Relaxed structures: Ga6AlP7

A uniaxial stress strained Ga6AlP7 along [11-20]. Positive strain is tensile. Indices refer to the conventional cell of the ordered crystal (R3m). On the cubic axes of the simpler crystal in which Al and Ga aren't told apart, [11-20] is of the type <110>. The atoms and the rest of the lattice relaxed, so that the only stress is the imposed one.

Ga6AlP7 (R3m), relaxed in PBE (VASP):
{"group": "R3m", "cell": {"a": 3.893, "c": 66.719}, "sites": [["Al", "3a", 0, 0, 0.1429], ["Ga", "3a", 0, 0, 0], ["Ga", "3a", 0, 0, 0.2857], ["Ga", "3a", 0, 0, 0.4285], ["Ga", "3a", 0, 0, 0.5714], ["Ga", "3a", 0, 0, 0.7143], ["Ga", "3a", 0, 0, 0.8571], ["P", "3a", 0, 0, 0.1072], ["P", "3a", 0, 0, 0.25], ["P", "3a", 0, 0, 0.3928], ["P", "3a", 0, 0, 0.5357], ["P", "3a", 0, 0, 0.6786], ["P", "3a", 0, 0, 0.8213], ["P", "3a", 0, 0, 0.9643]]}

Ga6AlP7 (R3m), +1% uniaxial strain along [11-20], relaxed in PBE (VASP):
{"group": "Cm", "cell": {"a": 6.723, "b": 3.932, "c": 22.327, "beta": 95.98}, "sites": [["Al", "2a", 0.3565, 0.5, 0.5712], ["Ga", "2a", 0.0706, 0.5, 0.7143], ["Ga", "2a", 0.1424, 0, 0.4285], ["Ga", "2a", 0.214, 0.5, 0.1427], ["Ga", "2a", 0.2851, 0, 0.857], ["Ga", "2a", 0.4284, 0, 0.2856], ["Ga", "2a", 0.4996, 0.5, 0.9998], ["P", "2a", 0.0364, 0, 0.1072], ["P", "2a", 0.1074, 0.5, 0.8215], ["P", "2a", 0.1792, 0, 0.5362], ["P", "2a", 0.2507, 0.5, 0.2501], ["P", "2a", 0.322, 0, 0.9644], ["P", "2a", 0.3929, 0.5, 0.6785], ["P", "2a", 0.4648, 0, 0.3929]]}

Ga6AlP7 (R3m), +2% uniaxial strain along [11-20], relaxed in PBE (VASP):
{"group": "Cm", "cell": {"a": 6.704, "b": 3.971, "c": 22.302, "beta": 96.19}, "sites": [["Al", "2a", 0.1439, 0, 0.4289], ["Ga", "2a", 0.0008, 0, 0.0002], ["Ga", "2a", 0.0722, 0.5, 0.7145], ["Ga", "2a", 0.2152, 0.5, 0.1431], ["Ga", "2a", 0.2866, 0, 0.8574], ["Ga", "2a", 0.358, 0.5, 0.5715], ["Ga", "2a", 0.4298, 0, 0.2859], ["P", "2a", 0.0348, 0.5, 0.607], ["P", "2a", 0.1066, 0, 0.3215], ["P", "2a", 0.1776, 0.5, 0.0356], ["P", "2a", 0.2489, 0, 0.7498], ["P", "2a", 0.3202, 0.5, 0.4637], ["P", "2a", 0.392, 0, 0.1784], ["P", "2a", 0.4633, 0.5, 0.8927]]}

Ga6AlP7 (R3m), +3% uniaxial strain along [11-20], relaxed in PBE (VASP):
{"group": "Cm", "cell": {"a": 6.684, "b": 4.01, "c": 22.277, "beta": 96.41}, "sites": [["Al", "2a", 0.1444, 0, 0.4289], ["Ga", "2a", 0.0012, 0, 0.0003], ["Ga", "2a", 0.0726, 0.5, 0.7146], ["Ga", "2a", 0.2157, 0.5, 0.1432], ["Ga", "2a", 0.2871, 0, 0.8575], ["Ga", "2a", 0.3583, 0.5, 0.5716], ["Ga", "2a", 0.4303, 0, 0.286], ["P", "2a", 0.0343, 0.5, 0.6069], ["P", "2a", 0.1063, 0, 0.3214], ["P", "2a", 0.1771, 0.5, 0.0355], ["P", "2a", 0.2485, 0, 0.7497], ["P", "2a", 0.3197, 0.5, 0.4635], ["P", "2a", 0.3916, 0, 0.1783], ["P", "2a", 0.463, 0.5, 0.8926]]}

Ga6AlP7 (R3m), +3% uniaxial strain along [11-20], other dimensions held, relaxed in PBE (VASP):
{"group": "Cm", "cell": {"a": 6.743, "b": 4.01, "c": 22.353, "beta": 95.77}, "sites": [["Al", "2a", 0.3554, 0.5, 0.5711], ["Ga", "2a", 0.0701, 0.5, 0.714], ["Ga", "2a", 0.1414, 0, 0.4284], ["Ga", "2a", 0.2131, 0.5, 0.1426], ["Ga", "2a", 0.2846, 0, 0.8568], ["Ga", "2a", 0.4275, 0, 0.2855], ["Ga", "2a", 0.499, 0.5, 0.9997], ["P", "2a", 0.037, 0, 0.1074], ["P", "2a", 0.1085, 0.5, 0.8216], ["P", "2a", 0.1799, 0, 0.5364], ["P", "2a", 0.2514, 0.5, 0.2503], ["P", "2a", 0.3229, 0, 0.9645], ["P", "2a", 0.3939, 0.5, 0.6786], ["P", "2a", 0.4653, 0, 0.3931]]}
